Tetragonal InGaSbN from first principles

InGaSbN was built from InGaSb2 (Pmmn; itself made from GaSb by substitution) by replacing 50% of the Sb by As in an ordered pattern, then replacing As by N.

Our DFT code relaxed the cell in r2SCAN, with our DFT code's soft PAW datasets, plane waves to 500 eV, Gaussian smearing of 0.1 eV. A copy was also relaxed with the hybrid HSE06 (our DFT code), the machine-learned potential PET-MAD-S 1.6 and the hybrid HISS (our DFT code).

Computing times, on virtual CPUs of a shared Intel Xeon server
Method | k-points | One run
r2SCAN (our DFT code) | 7×7×7 | 3.5 min on 1 CPU
r2SCAN+SOC (our DFT code) | 7×7×7 | 3.9 min on 2 CPUs
HISS (our DFT code) | 6×6×6 | 3.1 min on 6 CPUs
HSE06 (our DFT code) | 6×6×6 | 3.3 min on 6 CPUs
PET-MAD-S 1.6 | n/a | under 1 s on 1 CPU
One run is the wall time to compute the 8-atom cell from scratch, at fixed geometry with those k-points, plus any analysis of its bands, orbitals and charges, which differs between methods.

An atom moved by 0.9 Å as the cell relaxed, so its bonds may not be those that it was built with. A machine-learned potential finds that this structure, once disturbed, distorts and gains at least 153 meV per atom. HSE06 tends to make a metal's bands too wide and its moments too large, so a GGA is often nearer to measurement. HISS tends to make a metal's bands too wide and its moments too large, so a GGA is often nearer to measurement. HISS is a doubly range-separated hybrid on PBE, with exact exchange only at middle range. The density of states is a broadened average over interpolated bands, and can be 20% or more from the value at the Fermi level itself.

{"space_group": "P4/nmm (No. 129, origin choice 1)", "abc_angstrom": [5.034, 5.034, 6.389], "angles": [90, 90, 90], "sites": [["Ga", "2b", 0, 0, 0.5], ["In", "2a", 0, 0, 0], ["Sb", "2c", 0.5, 0, 0.3479], ["N", "2c", 0.5, 0, 0.0237]]}

Property | r2SCAN | HSE06 | PET-MAD-S 1.6 | HISS
Formation energy (eV/atom) | 0.386 | 0.496 | 0.416 | n/a
Volume per atom (Å³) | 20.24 | 20.51 | 19.56 | 20.03
Bulk modulus (GPa) | n/a | 53 | n/a | n/a
Density of states at E_F (states/eV per atom) | 0.22 | 0.21 | n/a | 0.19
Highest phonon at Γ (cm⁻¹) | 547 | n/a | 552 | 600

It has no band gap in r2SCAN. It has none in HISS or HSE06 either. GAM in the program VASP disagrees on the volume per atom, giving 23.25 Å³.

At 0 K, r2SCAN finds it unstable, with imaginary vibration at the zone centre (down to 37i cm⁻¹). In r2SCAN it is unstable against its elements.